Relaxed structures: NbMo5Ir2

In NbMo5Ir2, one Mo atom in 20 (site 1 of 2) was replaced by Ti or Fe. All runs used one cell of 32 atoms, in which the atoms and the lattice relaxed.

Ti substituting for Mo (site 1 of 2) in NbMo5Ir2 (P-4m2), 1 in 20, relaxed in r2SCAN:
32
Lattice="4.9974 4.9911 5.0156 -4.9974 4.9814 -5.006 -4.9974 -4.9814 5.006" pbc="T T T"
Nb -2.497 7.477 -2.496
Ir -2.534 5.016 -1.294
Mo -4.997 3.717 -1.134
Mo -2.496 2.509 -0.001
Mo -2.48 7.489 0.006
Mo -8.745 -0.002 1.2
Mo -6.244 -0.007 1.235
Mo -3.751 -0.007 1.235
Mo -1.25 -0.002 1.2
Mo -3.749 4.986 1.245
Mo -1.248 4.982 1.199
Ir -4.997 2.418 1.284
Ir 0 2.527 1.332
Ir 0 7.555 1.316
Nb -2.5 2.495 2.51
Mo -4.997 -1.236 3.716
Ir -2.463 0.034 3.712
Ti 0 1.237 3.731
Mo -4.997 3.746 3.689
Ir -2.488 4.995 3.732
Ir 2.488 4.995 3.732
Mo 0 6.23 3.706
Mo -4.997 -3.724 3.89
Mo -4.997 1.243 3.886
Mo 0 3.75 3.863
Mo -2.501 -2.472 5.005
Mo -2.518 2.508 5.012
Mo -3.749 0.001 6.205
Mo -1.248 0.005 6.251
Ir 0 2.405 6.266
Nb -2.486 2.498 7.52
Nb 2.486 2.498 7.52

Ti substituting for Mo (site 1 of 2) in NbMo5Ir2 (P-4m2), 1 in 20, relaxed in PBEsol:
32
Lattice="4.9727 4.9624 4.9808 -4.9727 4.9572 -4.9756 -4.9727 -4.9572 4.9756" pbc="T T T"
Ir -2.518 4.986 -1.283
Mo -4.973 3.71 -1.141
Mo -2.496 2.489 -0.001
Mo -2.456 7.444 0.003
Mo -8.702 0 1.191
Mo -6.214 -0.009 1.226
Mo -3.731 -0.009 1.226
Mo -1.244 0 1.191
Mo -3.728 4.963 1.236
Mo -1.242 4.956 1.195
Ir -4.973 2.426 1.285
Ir 0 2.502 1.304
Ir 0 7.495 1.319
Nb -7.439 -2.474 2.489
Nb -2.506 -2.474 2.489
Nb -2.483 2.48 2.493
Nb 2.483 2.48 2.493
Mo -4.973 -1.235 3.708
Ir -2.454 0.029 3.693
Ti 0 1.233 3.709
Mo -4.973 3.723 3.695
Ir -2.474 4.965 3.703
Ir 2.474 4.965 3.703
Mo 0 6.198 3.699
Mo -4.973 -3.706 3.836
Mo -4.973 1.238 3.836
Mo 0 3.721 3.82
Mo -2.477 -2.468 4.974
Mo -2.517 2.487 4.979
Mo -3.731 -0.002 6.17
Mo -1.244 0.005 6.212
Ir 0 2.406 6.213

Fe substituting for Mo (site 1 of 2) in NbMo5Ir2 (P-4m2), 1 in 20, spin-polarized, relaxed in r2SCAN:
32
Lattice="4.9855 4.981 4.9973 -4.9855 4.9827 -4.999 -4.9855 -4.9827 4.999" pbc="T T T"
Nb -7.458 2.494 -2.499
Nb -2.513 2.494 -2.499
Ir -2.511 5.014 -1.28
Mo -4.985 3.731 -1.144
Mo -7.468 2.491 0.001
Mo -2.503 2.491 0.001
Mo -8.726 0.003 1.241
Mo -6.228 0.001 1.197
Mo -3.743 0.001 1.197
Mo -1.245 0.003 1.241
Mo -3.741 4.998 1.181
Mo -1.246 4.973 1.228
Ir 0 7.528 1.235
Ir -4.985 2.457 1.327
Ir 0 2.511 1.309
Nb -2.463 2.472 2.506
Nb 2.463 2.472 2.506
Mo -4.985 -1.244 3.703
Ir -2.474 0.031 3.719
Fe 0 1.24 3.697
Mo -4.985 3.739 3.71
Ir -2.535 4.975 3.704
Ir 2.535 4.975 3.704
Mo 0 6.229 3.736
Mo -4.985 1.237 3.837
Mo -4.985 -3.725 3.864
Mo 0 3.747 3.855
Mo -2.457 2.485 5
Mo 2.457 2.485 5
Mo -3.74 -0.01 6.227
Mo -1.244 0.015 6.18
Ir 0 2.397 6.272

Fe substituting for Mo (site 1 of 2) in NbMo5Ir2 (P-4m2), 1 in 20, spin-polarized, relaxed in PBEsol:
32
Lattice="4.9563 4.9471 4.9624 -4.9563 4.9486 -4.964 -4.9563 -4.9486 4.964" pbc="T T T"
Mo -3.719 4.962 -3.712
Nb -7.414 2.479 -2.481
Nb -2.499 2.479 -2.481
Ir -2.483 4.969 -1.266
Mo -4.956 1.241 -1.22
Mo -4.956 3.736 -1.201
Mo -7.412 2.469 0.003
Mo -2.5 2.469 0.003
Mo -6.194 0.001 1.188
Mo -3.718 0.001 1.188
Mo -1.239 4.943 1.232
Mo -3.719 4.964 1.163
Ir 0 7.435 1.218
Mo -1.238 0.014 1.252
Ir -4.956 2.477 1.313
Ir 0 2.456 1.269
Nb -2.436 2.461 2.487
Nb 2.436 2.461 2.487
Mo -4.956 -1.239 3.74
Ir -2.473 0.021 3.698
Mo -4.956 1.234 3.748
Fe 0 1.241 3.74
Mo -4.956 3.71 3.743
Ir -2.518 4.942 3.691
Ir 2.518 4.942 3.691
Mo -4.956 -3.705 3.764
Mo 0 3.701 3.772
Mo -2.436 2.452 4.963
Mo 2.436 2.452 4.963
Mo -1.237 0.015 6.127
Mo -3.718 -0.006 6.196
Ir 0 2.431 6.232
